Relaxed structures: AuZn

In AuZn, every Au atom was replaced by Ni or Cu. Each began in the structure of AuZn, and the atoms and the lattice relaxed within its symmetry.

AuZn (Pm-3m), relaxed in optB86b-vdW (VASP):
{"group": "Pm-3m", "cell": {"a": 3.16}, "sites": [["Au", "1a", 0, 0, 0], ["Zn", "1b", 0.5, 0.5, 0.5]]}

NiZn (Pm-3m), unstable to distortion according to a learned potential, relaxed in optB86b-vdW (VASP):
{"group": "Pm-3m", "cell": {"a": 2.868}, "sites": [["Ni", "1a", 0, 0, 0], ["Zn", "1b", 0.5, 0.5, 0.5]]}

CuZn (Pm-3m), relaxed in optB86b-vdW (VASP):
{"group": "Pm-3m", "cell": {"a": 2.942}, "sites": [["Cu", "1a", 0, 0, 0], ["Zn", "1b", 0.5, 0.5, 0.5]]}

CuZn (Pm-3m), held on the lattice of AuZn, relaxed in optB86b-vdW (VASP):
{"group": "Pm-3m", "cell": {"a": 3.16}, "sites": [["Cu", "1a", 0, 0, 0], ["Zn", "1b", 0.5, 0.5, 0.5]]}

CuZn (Pm-3m), held on the lattice of AuZn, relaxed in r2SCAN (our DFT code):
{"group": "Pm-3m", "cell": {"a": 3.148}, "sites": [["Cu", "1a", 0, 0, 0], ["Zn", "1b", 0.5, 0.5, 0.5]]}

CuZn (Pm-3m), held on the lattice of AuZn, relaxed in PBE (SIESTA):
{"group": "Pm-3m", "cell": {"a": 3.178}, "sites": [["Cu", "1a", 0, 0, 0], ["Zn", "1b", 0.5, 0.5, 0.5]]}
